Crystal record: TiMn2In (P4/mmm)

This crystal was modelled from TiMn2Al (P4/mmm) by replacing Al by In.

How was it computed?
We optimised the atoms and lattice with plane-wave PBEsol in VASP, keeping the symmetry. For comparison we relaxed it with the machine-learned potential MACE-MPA-0.

Computing times, on virtual CPUs of a shared AMD EPYC server
Method | k-points | One run
PBEsol (VASP) | 9×9×13 | not given
rSCAN (GPAW) | 9×9×13 | 3.4 min on 8 CPUs
TM (VASP) | 9×9×13 | not given
RPA@PBEsol (VASP) | n/a | not given
MACE-MPA-0 | n/a | under 1 s on 1 CPU
PBEsol+DMFT (w2dynamics) | 18×14×14 | not given
One run is the wall time to compute the 4-atom cell from scratch, at fixed geometry with those k-points, plus any analysis of its bands, orbitals and charges, which differs between methods. The RPA's time for a cell covers about twenty starts of its program, on the primitive cell and several k-meshes, which count as one run. DMFT's k-points and times are for primitive cells, which can have fewer atoms, and one run covers its bands and all the iterations of its loop.

The formation energy's elemental references include antiferromagnetic fcc Mn. Bulk TiMn2In was computed with parallel spins. At its relaxed geometry under PBEsol, one antiparallel start ends about 90 meV per magnetic atom higher, and no other order was tried.

Where are the atoms?
The crystal is tetragonal (P4/mmm). Its primitive cell in JSON:
{"lattice_angstrom": [[4.1732, 0.0, 0.0], [0.0, 4.1732, 0.0], [0.0, 0.0, 3.2933]], "species": ["In", "Ti", "Mn", "Mn"], "fractional": [[0.5, 0.5, 0.0], [0.0, 0.0, 0.0], [0.0, 0.5, 0.5], [0.5, 0.0, 0.5]]}

What does the calculation predict?
Property | Method and value
Formation energy (eV/atom) | MACE-MPA-0 gives −0.017
Volume per atom (Å³) | MACE-MPA-0 gives 15.62
Bulk modulus (GPa) | MACE-MPA-0 gives 97

Dynamical mean-field theory (PBEsol+DMFT in w2dynamics; U = 6 eV and J = 0.76 eV on Mn d; U = 3.7 eV and J = 0.57 eV on Ti d) describes the paramagnet at 600 K. Such results depend on U and J. The paramagnet is a metal whose quasiparticles are damped, so its mass enhancement is rough. It has a mass enhancement of 3.9 and unscreened d moments of up to 1.8 μB.

What is known of its stability?
At 0 K, PBEsol finds no imaginary vibration at the zone centre. The RPA's numerical error is about 5 meV per atom in a crystal with a clear gap and 15 in one without (40 in a magnetic metal), or at times three times that, so it doesn't resolve smaller differences. Its formation energies count from magnetic elements whose own energies can be 0.1 to 0.2 eV per atom off. In RPA@PBEsol (VASP), at the PBEsol geometry and so with some strain energy, this crystal's formation energy from the elements is −0.056 eV/atom.